Relaxed structures: GeSi5

In GeSi5, one Ge atom in 8 was replaced by P or Bi. All runs used one cell of 48 atoms, in which the atoms and the lattice relaxed.

P substituting for Ge in GeSi5 (C2), 1 in 8, relaxed in r2SCAN:
48
Lattice="2.4345 5.4436 -7.3488 2.4342 -5.443 -7.3486 -12.2198 -0.0003 -0.016" pbc="T T T"
Si 4.236 -0.431 -12.883
Ge -0.011 0.907 -12.278
Ge -6.137 -1.796 -12.25
Si -4.276 -0.415 -11.631
Si -2.466 -1.793 -11.006
Si -8.552 0.891 -11.036
Si -6.765 -3.175 -10.41
Si -0.648 -0.441 -10.408
Si -6.726 2.245 -10.401
Ge 1.209 -1.813 -9.792
P -4.899 0.908 -9.801
Ge 1.21 3.618 -9.792
Si -3.043 -3.161 -9.181
Si -9.16 -0.429 -9.185
Si -3.082 2.26 -9.193
Si -7.339 -1.795 -8.603
Si -1.253 0.891 -8.575
Si -7.326 3.613 -8.57
Si -5.501 -0.441 -7.977
Si 0.603 -3.205 -7.945
Si 0.582 2.241 -7.941
Si -5.517 4.972 -7.936
Si -9.767 -4.539 -7.378
Si -3.665 -1.798 -7.378
Si -3.699 3.615 -7.359
Si 2.428 0.905 -7.335
Si -7.932 -3.182 -6.786
Si -1.835 -0.474 -6.754
Si -7.954 2.259 -6.759
Si -1.842 4.95 -6.78
Si -6.117 0.928 -6.152
Si -6.114 -4.515 -6.13
Si 0.001 -1.822 -6.134
Si -0.01 3.622 -6.133
Si -4.302 -3.14 -5.546
Si 1.808 -0.45 -5.509
Si -4.324 2.305 -5.516
Ge -8.539 -1.826 -4.919
Ge -2.472 0.907 -4.901
Si -0.572 -3.174 -4.302
Si -6.693 -0.444 -4.322
Si -0.595 2.266 -4.3
Si -4.911 -1.828 -3.692
Si 1.214 0.903 -3.675
Si -3.098 -0.468 -3.042
Ge -7.334 0.909 -2.451
Si -11.579 -0.455 -1.854
Si -3.668 0.901 -1.223

P substituting for Ge in GeSi5 (C2), 1 in 8, relaxed in PBEsol:
48
Lattice="2.4295 5.4334 -7.3372 2.429 -5.4338 -7.3378 -12.1958 -0.0005 -0.0165" pbc="T T T"
Si 4.226 -0.429 -12.866
Ge -0.01 0.905 -12.263
Ge -6.126 -1.793 -12.231
Si -4.268 -0.411 -11.611
Si -2.463 -1.79 -10.987
Si -8.533 0.887 -11.019
Si -6.755 -3.171 -10.394
Si -0.648 -0.439 -10.394
Si -6.71 2.239 -10.383
Ge 1.206 -1.809 -9.777
P -4.89 0.905 -9.786
Ge 1.208 3.61 -9.776
Si -3.036 -3.157 -9.167
Si -9.142 -0.427 -9.17
Si -3.08 2.254 -9.179
Si -7.323 -1.79 -8.591
Si -1.253 0.888 -8.562
Si -7.31 3.604 -8.556
Si -5.489 -0.438 -7.968
Si 0.603 -3.202 -7.932
Si 0.578 2.234 -7.928
Si -5.508 4.962 -7.921
Si -9.744 -4.532 -7.37
Si -3.658 -1.793 -7.369
Si 2.422 0.902 -7.322
Si -3.693 3.606 -7.348
Si -7.914 -3.176 -6.779
Si -1.839 4.937 -6.773
Si -1.831 -0.474 -6.743
Si -7.941 2.254 -6.748
Si -6.101 -4.506 -6.119
Si 0.002 -1.82 -6.126
Si -6.105 0.927 -6.145
Si -0.01 3.614 -6.124
Si -4.293 -3.131 -5.539
Si 1.804 -0.45 -5.499
Si -4.319 2.303 -5.507
Ge -8.52 -1.825 -4.912
Ge -2.47 0.905 -4.892
Si -0.567 -3.169 -4.297
Si -6.678 -0.442 -4.318
Si -0.594 2.262 -4.293
Si -4.903 -1.828 -3.686
Si 1.211 0.901 -3.67
Si -3.094 -0.469 -3.035
Ge -7.32 0.906 -2.446
Si -11.554 -0.456 -1.852
Si -3.66 0.899 -1.22

Bi substituting for Ge in GeSi5 (C2), 1 in 8, relaxed in r2SCAN:
48
Lattice="2.4539 5.4825 -7.386 2.4538 -5.4821 -7.3858 -12.3138 -0.0001 -0.0149" pbc="T T T"
Si 4.263 -0.442 -12.939
Ge -0.018 0.915 -12.308
Si -4.234 -0.594 -11.902
Si -2.437 -1.862 -11.09
Si 3.627 0.903 -11.095
Si -6.813 -3.201 -10.462
Si -0.649 -0.458 -10.451
Si -7.005 2.423 -10.528
Ge 1.219 -1.835 -9.842
Bi -4.935 0.918 -9.848
Si -3.068 -3.186 -9.228
Si -9.235 -0.446 -9.239
Si -2.873 2.439 -9.165
Si -1.246 -4.566 -8.614
Si -7.44 -1.864 -8.618
Si -1.192 0.901 -8.598
Si -7.432 3.69 -8.602
Si 0.591 -3.215 -7.979
Si 0.626 2.272 -7.979
Si -5.548 5.001 -8.008
Si -5.616 -0.623 -7.803
Si 2.424 -4.568 -7.379
Si -3.676 -1.863 -7.368
Si 2.456 0.913 -7.4
Si -3.691 3.69 -7.358
Si -8.037 -3.243 -6.801
Si -1.845 -0.483 -6.796
Si -8.01 2.24 -6.822
Si -1.84 5.021 -6.783
Si -6.154 -4.559 -6.217
Si -0.005 -1.827 -6.165
Si -0.005 3.654 -6.164
Si -6.166 0.923 -6.128
Si 1.805 -0.419 -5.566
Si -4.309 2.283 -5.563
Si -4.336 -3.199 -5.544
Ge -8.636 -1.789 -4.983
Ge -8.656 3.62 -4.971
Ge -2.44 0.916 -4.944
Si -0.616 -3.182 -4.326
Si -6.754 -0.451 -4.313
Si -0.581 2.295 -4.325
Si -4.9 -1.79 -3.722
Si 1.227 0.919 -3.693
Si -3.092 -0.429 -3.074
Ge -1.234 -1.816 -2.456
Ge -7.39 0.918 -2.463
Si -11.699 -0.417 -1.844

Bi substituting for Ge in GeSi5 (C2), 1 in 8, relaxed in PBEsol:
48
Lattice="2.4439 5.4754 -7.3728 2.4437 -5.4754 -7.3729 -12.2809 -0.0003 -0.0206" pbc="T T T"
Si 4.244 -0.44 -12.919
Ge -0.023 0.913 -12.289
Si -4.227 -0.594 -11.887
Si -2.434 -1.861 -11.071
Si 3.612 0.899 -11.075
Si -6.992 2.423 -10.514
Si -6.801 -3.198 -10.447
Si -0.653 -0.456 -10.434
Ge 1.211 -1.834 -9.824
Bi -4.927 0.917 -9.832
Si -3.063 -3.183 -9.214
Si -9.214 -0.443 -9.227
Si -2.869 2.439 -9.15
Si -1.247 -4.561 -8.6
Si -7.426 -1.862 -8.609
Si -1.193 0.898 -8.584
Si -7.416 3.686 -8.587
Si 0.584 -3.213 -7.965
Si 0.62 2.268 -7.964
Si -5.538 4.994 -7.997
Si -5.605 -0.625 -7.79
Si 2.412 -4.563 -7.368
Si -3.667 -1.862 -7.358
Si 2.445 0.911 -7.387
Si -3.688 3.686 -7.345
Si -8.02 -3.242 -6.797
Si -1.842 -0.484 -6.785
Si -7.992 2.234 -6.817
Si -1.837 5.014 -6.774
Si -6.14 -4.551 -6.212
Si -0.007 -1.826 -6.155
Si -0.009 3.649 -6.155
Si -6.152 0.925 -6.121
Si 1.795 -0.417 -5.557
Si -4.3 2.28 -5.555
Si -4.327 -3.195 -5.537
Ge -8.613 -1.785 -4.984
Ge -8.638 3.614 -4.968
Ge -2.434 0.914 -4.937
Si -0.614 -3.178 -4.321
Si -6.736 -0.449 -4.31
Si -0.579 2.292 -4.32
Si -4.889 -1.787 -3.721
Si 1.223 0.916 -3.686
Si -3.087 -0.428 -3.07
Ge -1.232 -1.815 -2.451
Ge -7.371 0.918 -2.461
Si -11.667 -0.415 -1.846
